Relaxed structures: HfTi4Mn

Biaxial strain was applied to HfTi4Mn in the (001) plane. Positive strain is tensile. Indices refer to the conventional cell of the ordered crystal (C2/m). The atoms and the rest of the lattice relaxed, so that the only stress is the imposed one.

HfTi4Mn (C2/m), relaxed in PBEsol (our DFT code):
{"group": "C2/m", "cell": {"a": 9.497, "b": 4.43, "c": 5.461, "beta": 122.75}, "sites": [["Hf", "2a", 0, 0, 0], ["Mn", "2c", 0, 0, 0.5], ["Ti", "4i", 0.1433, 0.5, 0.7986], ["Ti", "4i", 0.2144, 0.5, 0.3603]]}

HfTi4Mn (C2/m), relaxed in N12 (VASP):
{"group": "C2/m", "cell": {"a": 9.411, "b": 4.47, "c": 5.458, "beta": 122.5}, "sites": [["Hf", "2a", 0, 0, 0], ["Mn", "2c", 0, 0, 0.5], ["Ti", "4i", 0.1406, 0.5, 0.7998], ["Ti", "4i", 0.2122, 0.5, 0.3554]]}

HfTi4Mn (C2/m), relaxed in HSE06 (our DFT code):
{"group": "C2/m", "cell": {"a": 9.614, "b": 4.468, "c": 5.513, "beta": 122.54}, "sites": [["Hf", "2a", 0, 0, 0], ["Mn", "2c", 0, 0, 0.5], ["Ti", "4i", 0.1412, 0.5, 0.7914], ["Ti", "4i", 0.2167, 0.5, 0.3633]]}

HfTi4Mn (C2/m), -1.2% biaxial strain in the (001) plane, relaxed in r2SCAN (our DFT code):
{"group": "C2/m", "cell": {"a": 9.478, "b": 4.421, "c": 5.529, "beta": 122.07}, "sites": [["Hf", "2a", 0, 0, 0], ["Mn", "2c", 0, 0, 0.5], ["Ti", "4i", 0.1418, 0.5, 0.7967], ["Ti", "4i", 0.2155, 0.5, 0.3612]]}

HfTi4Mn (C2/m), -1.2% biaxial strain in the (001) plane, relaxed in PBEsol (our DFT code):
{"group": "C2/m", "cell": {"a": 9.383, "b": 4.376, "c": 5.477, "beta": 122.17}, "sites": [["Hf", "2a", 0, 0, 0], ["Mn", "2c", 0, 0, 0.5], ["Ti", "4i", 0.1429, 0.5, 0.7989], ["Ti", "4i", 0.2142, 0.5, 0.3602]]}

HfTi4Mn (C2/m), -1.2% biaxial strain in the (001) plane, relaxed in HSE06 (our DFT code):
{"group": "C2/m", "cell": {"a": 9.495, "b": 4.417, "c": 5.517, "beta": 121.99}, "sites": [["Hf", "2a", 0, 0, 0], ["Mn", "2c", 0, 0, 0.5], ["Ti", "4i", 0.1407, 0.5, 0.7917], ["Ti", "4i", 0.2166, 0.5, 0.3631]]}

HfTi4Mn (C2/m), -2.4% biaxial strain in the (001) plane, relaxed in r2SCAN (our DFT code):
{"group": "C2/m", "cell": {"a": 9.363, "b": 4.367, "c": 5.544, "beta": 121.49}, "sites": [["Hf", "2a", 0, 0, 0], ["Mn", "2c", 0, 0, 0.5], ["Ti", "4i", 0.1415, 0.5, 0.797], ["Ti", "4i", 0.2152, 0.5, 0.3608]]}

HfTi4Mn (C2/m), -2.4% biaxial strain in the (001) plane, relaxed in PBEsol (our DFT code):
{"group": "C2/m", "cell": {"a": 9.269, "b": 4.323, "c": 5.496, "beta": 121.56}, "sites": [["Hf", "2a", 0, 0, 0], ["Mn", "2c", 0, 0, 0.5], ["Ti", "4i", 0.1426, 0.5, 0.7992], ["Ti", "4i", 0.2138, 0.5, 0.3598]]}

HfTi4Mn (C2/m), -2.4% biaxial strain in the (001) plane, relaxed in HSE06 (our DFT code):
{"group": "C2/m", "cell": {"a": 9.38, "b": 4.363, "c": 5.526, "beta": 121.43}, "sites": [["Hf", "2a", 0, 0, 0], ["Mn", "2c", 0, 0, 0.5], ["Ti", "4i", 0.1403, 0.5, 0.7921], ["Ti", "4i", 0.2165, 0.5, 0.3627]]}

HfTi4Mn (C2/m), -3.6% biaxial strain in the (001) plane, relaxed in r2SCAN (our DFT code):
{"group": "C2/m", "cell": {"a": 9.247, "b": 4.314, "c": 5.563, "beta": 120.86}, "sites": [["Hf", "2a", 0, 0, 0], ["Mn", "2c", 0, 0, 0.5], ["Ti", "4i", 0.1411, 0.5, 0.7973], ["Ti", "4i", 0.2148, 0.5, 0.3598]]}

HfTi4Mn (C2/m), -3.6% biaxial strain in the (001) plane, relaxed in PBEsol (our DFT code):
{"group": "C2/m", "cell": {"a": 9.155, "b": 4.27, "c": 5.519, "beta": 120.92}, "sites": [["Hf", "2a", 0, 0, 0], ["Mn", "2c", 0, 0, 0.5], ["Ti", "4i", 0.1423, 0.5, 0.7993], ["Ti", "4i", 0.2133, 0.5, 0.359]]}

HfTi4Mn (C2/m), -3.6% biaxial strain in the (001) plane, relaxed in N12 (VASP):
{"group": "C2/m", "cell": {"a": 9.072, "b": 4.309, "c": 5.509, "beta": 120.68}, "sites": [["Hf", "2a", 0, 0, 0], ["Mn", "2c", 0, 0, 0.5], ["Ti", "4i", 0.1398, 0.5, 0.8002], ["Ti", "4i", 0.2124, 0.5, 0.3551]]}

HfTi4Mn (C2/m), -3.6% biaxial strain in the (001) plane, relaxed in HSE06 (our DFT code):
{"group": "C2/m", "cell": {"a": 9.264, "b": 4.31, "c": 5.538, "beta": 120.84}, "sites": [["Hf", "2a", 0, 0, 0], ["Mn", "2c", 0, 0, 0.5], ["Ti", "4i", 0.1399, 0.5, 0.7924], ["Ti", "4i", 0.2161, 0.5, 0.362]]}

HfTi4Mn (C2/m), -3.6% biaxial strain in the (001) plane, other dimensions held, relaxed in r2SCAN (our DFT code):
{"group": "C2/m", "cell": {"a": 9.248, "b": 4.314, "c": 5.458, "beta": 121.69}, "sites": [["Hf", "2a", 0, 0, 0], ["Mn", "2c", 0, 0, 0.5], ["Ti", "4i", 0.1421, 0.5, 0.7992], ["Ti", "4i", 0.214, 0.5, 0.3604]]}

HfTi4Mn (C2/m), -3.6% biaxial strain in the (001) plane, other dimensions held, relaxed in PBEsol (our DFT code):
{"group": "C2/m", "cell": {"a": 9.155, "b": 4.27, "c": 5.406, "beta": 121.8}, "sites": [["Hf", "2a", 0, 0, 0], ["Mn", "2c", 0, 0, 0.5], ["Ti", "4i", 0.1434, 0.5, 0.8014], ["Ti", "4i", 0.2121, 0.5, 0.3593]]}

HfTi4Mn (C2/m), -3.6% biaxial strain in the (001) plane, other dimensions held, relaxed in HSE06 (our DFT code):
{"group": "C2/m", "cell": {"a": 9.264, "b": 4.31, "c": 5.455, "beta": 121.57}, "sites": [["Hf", "2a", 0, 0, 0], ["Mn", "2c", 0, 0, 0.5], ["Ti", "4i", 0.1406, 0.5, 0.794], ["Ti", "4i", 0.2157, 0.5, 0.3624]]}
